Relaxed structures: MgCdZn2O4

Biaxial strain was applied to MgCdZn2O4 in the (0001) plane. Positive strain is tensile. Indices refer to the conventional cell of the ordered crystal (P3m1). The atoms and the rest of the lattice relaxed, so that the only stress is the imposed one.

MgCdZn2O4 (P3m1), relaxed in r2SCAN (VASP):
{"group": "P3m1", "cell": {"a": 3.314, "c": 21.72}, "sites": [["Cd", "1a", 0, 0, 0.8893], ["Cd", "1c", "2/3", "1/3", 0.7428], ["Mg", "1a", 0, 0, 0.1348], ["Mg", "1c", "2/3", "1/3", 0.0174], ["O", "1a", 0, 0, 0.2252], ["O", "1a", 0, 0, 0.4625], ["O", "1a", 0, 0, 0.6978], ["O", "1a", 0, 0, 0.9917], ["O", "1c", "2/3", "1/3", 0.1076], ["O", "1c", "2/3", "1/3", 0.3442], ["O", "1c", "2/3", "1/3", 0.5808], ["O", "1c", "2/3", "1/3", 0.8438], ["Zn", "1a", 0, 0, 0.3715], ["Zn", "1a", 0, 0, 0.6079], ["Zn", "1c", "2/3", "1/3", 0.2533], ["Zn", "1c", "2/3", "1/3", 0.4899]]}

MgCdZn2O4 (P3m1), +0.75% biaxial strain in the (0001) plane, relaxed in r2SCAN (VASP):
{"group": "P3m1", "cell": {"a": 3.338, "c": 21.561}, "sites": [["Cd", "1a", 0, 0, 0.8887], ["Cd", "1c", "2/3", "1/3", 0.742], ["Mg", "1a", 0, 0, 0.1346], ["Mg", "1c", "2/3", "1/3", 0.0172], ["O", "1a", 0, 0, 0.2258], ["O", "1a", 0, 0, 0.4629], ["O", "1a", 0, 0, 0.698], ["O", "1a", 0, 0, 0.9922], ["O", "1c", "2/3", "1/3", 0.1082], ["O", "1c", "2/3", "1/3", 0.3448], ["O", "1c", "2/3", "1/3", 0.5811], ["O", "1c", "2/3", "1/3", 0.8441], ["Zn", "1a", 0, 0, 0.3711], ["Zn", "1a", 0, 0, 0.6073], ["Zn", "1c", "2/3", "1/3", 0.2531], ["Zn", "1c", "2/3", "1/3", 0.4894]]}

MgCdZn2O4 (P3m1), +0.75% biaxial strain in the (0001) plane, relaxed in PBE (VASP):
{"group": "P3m1", "cell": {"a": 3.385, "c": 21.821}, "sites": [["Cd", "1a", 0, 0, 0.8885], ["Cd", "1c", "2/3", "1/3", 0.7426], ["Mg", "1a", 0, 0, 0.1338], ["Mg", "1c", "2/3", "1/3", 0.0166], ["O", "1a", 0, 0, 0.225], ["O", "1a", 0, 0, 0.463], ["O", "1a", 0, 0, 0.6993], ["O", "1a", 0, 0, 0.992], ["O", "1c", "2/3", "1/3", 0.1075], ["O", "1c", "2/3", "1/3", 0.3444], ["O", "1c", "2/3", "1/3", 0.5817], ["O", "1c", "2/3", "1/3", 0.8446], ["Zn", "1a", 0, 0, 0.371], ["Zn", "1a", 0, 0, 0.6083], ["Zn", "1c", "2/3", "1/3", 0.2525], ["Zn", "1c", "2/3", "1/3", 0.4897]]}

MgCdZn2O4 (P3m1), +1.5% biaxial strain in the (0001) plane, relaxed in r2SCAN (VASP):
{"group": "P3m1", "cell": {"a": 3.363, "c": 21.397}, "sites": [["Cd", "1a", 0, 0, 0.8881], ["Cd", "1c", "2/3", "1/3", 0.7414], ["Mg", "1a", 0, 0, 0.1343], ["Mg", "1c", "2/3", "1/3", 0.0169], ["O", "1a", 0, 0, 0.2262], ["O", "1a", 0, 0, 0.4634], ["O", "1a", 0, 0, 0.6985], ["O", "1a", 0, 0, 0.9926], ["O", "1c", "2/3", "1/3", 0.1086], ["O", "1c", "2/3", "1/3", 0.3452], ["O", "1c", "2/3", "1/3", 0.5816], ["O", "1c", "2/3", "1/3", 0.8445], ["Zn", "1a", 0, 0, 0.3707], ["Zn", "1a", 0, 0, 0.6069], ["Zn", "1c", "2/3", "1/3", 0.2526], ["Zn", "1c", "2/3", "1/3", 0.4891]]}

MgCdZn2O4 (P3m1), +1.5% biaxial strain in the (0001) plane, relaxed in PBE (VASP):
{"group": "P3m1", "cell": {"a": 3.41, "c": 21.663}, "sites": [["Cd", "1a", 0, 0, 0.888], ["Cd", "1c", "2/3", "1/3", 0.742], ["Mg", "1a", 0, 0, 0.1335], ["Mg", "1c", "2/3", "1/3", 0.0164], ["O", "1a", 0, 0, 0.2255], ["O", "1a", 0, 0, 0.4634], ["O", "1a", 0, 0, 0.6997], ["O", "1a", 0, 0, 0.9924], ["O", "1c", "2/3", "1/3", 0.1079], ["O", "1c", "2/3", "1/3", 0.3449], ["O", "1c", "2/3", "1/3", 0.582], ["O", "1c", "2/3", "1/3", 0.845], ["Zn", "1a", 0, 0, 0.3706], ["Zn", "1a", 0, 0, 0.6078], ["Zn", "1c", "2/3", "1/3", 0.2522], ["Zn", "1c", "2/3", "1/3", 0.4893]]}

MgCdZn2O4 (P3m1), +2.25% biaxial strain in the (0001) plane, relaxed in r2SCAN (VASP):
{"group": "P3m1", "cell": {"a": 3.388, "c": 21.218}, "sites": [["Cd", "1a", 0, 0, 0.8875], ["Cd", "1c", "2/3", "1/3", 0.7405], ["Mg", "1a", 0, 0, 0.1341], ["Mg", "1c", "2/3", "1/3", 0.0168], ["O", "1a", 0, 0, 0.2269], ["O", "1a", 0, 0, 0.4639], ["O", "1a", 0, 0, 0.6987], ["O", "1a", 0, 0, 0.9933], ["O", "1c", "2/3", "1/3", 0.1092], ["O", "1c", "2/3", "1/3", 0.3457], ["O", "1c", "2/3", "1/3", 0.5819], ["O", "1c", "2/3", "1/3", 0.845], ["Zn", "1a", 0, 0, 0.3703], ["Zn", "1a", 0, 0, 0.6061], ["Zn", "1c", "2/3", "1/3", 0.2522], ["Zn", "1c", "2/3", "1/3", 0.4886]]}

MgCdZn2O4 (P3m1), +2.25% biaxial strain in the (0001) plane, relaxed in PBE (VASP):
{"group": "P3m1", "cell": {"a": 3.435, "c": 21.495}, "sites": [["Cd", "1a", 0, 0, 0.8874], ["Cd", "1c", "2/3", "1/3", 0.7413], ["Mg", "1a", 0, 0, 0.1332], ["Mg", "1c", "2/3", "1/3", 0.0162], ["O", "1a", 0, 0, 0.226], ["O", "1a", 0, 0, 0.4638], ["O", "1a", 0, 0, 0.7001], ["O", "1a", 0, 0, 0.993], ["O", "1c", "2/3", "1/3", 0.1084], ["O", "1c", "2/3", "1/3", 0.3453], ["O", "1c", "2/3", "1/3", 0.5823], ["O", "1c", "2/3", "1/3", 0.8455], ["Zn", "1a", 0, 0, 0.3701], ["Zn", "1a", 0, 0, 0.6073], ["Zn", "1c", "2/3", "1/3", 0.2518], ["Zn", "1c", "2/3", "1/3", 0.4888]]}

MgCdZn2O4 (P3m1), +2.25% biaxial strain in the (0001) plane, other dimensions held, relaxed in r2SCAN (VASP):
{"group": "P3m1", "cell": {"a": 3.388, "c": 21.721}, "sites": [["Cd", "1a", 0, 0, 0.8876], ["Cd", "1c", "2/3", "1/3", 0.7415], ["Mg", "1a", 0, 0, 0.1344], ["Mg", "1c", "2/3", "1/3", 0.0168], ["O", "1a", 0, 0, 0.2259], ["O", "1a", 0, 0, 0.4633], ["O", "1a", 0, 0, 0.6988], ["O", "1a", 0, 0, 0.9916], ["O", "1c", "2/3", "1/3", 0.1079], ["O", "1c", "2/3", "1/3", 0.3449], ["O", "1c", "2/3", "1/3", 0.5817], ["O", "1c", "2/3", "1/3", 0.8443], ["Zn", "1a", 0, 0, 0.3713], ["Zn", "1a", 0, 0, 0.6079], ["Zn", "1c", "2/3", "1/3", 0.253], ["Zn", "1c", "2/3", "1/3", 0.4898]]}

MgCdZn2O4 (P3m1), +2.25% biaxial strain in the (0001) plane, other dimensions held, relaxed in PBE (VASP):
{"group": "P3m1", "cell": {"a": 3.435, "c": 21.971}, "sites": [["Cd", "1a", 0, 0, 0.8874], ["Cd", "1c", "2/3", "1/3", 0.742], ["Mg", "1a", 0, 0, 0.1337], ["Mg", "1c", "2/3", "1/3", 0.0162], ["O", "1a", 0, 0, 0.2252], ["O", "1a", 0, 0, 0.4634], ["O", "1a", 0, 0, 0.6999], ["O", "1a", 0, 0, 0.9915], ["O", "1c", "2/3", "1/3", 0.1073], ["O", "1c", "2/3", "1/3", 0.3447], ["O", "1c", "2/3", "1/3", 0.5821], ["O", "1c", "2/3", "1/3", 0.8447], ["Zn", "1a", 0, 0, 0.3712], ["Zn", "1a", 0, 0, 0.6086], ["Zn", "1c", "2/3", "1/3", 0.2526], ["Zn", "1c", "2/3", "1/3", 0.4899]]}
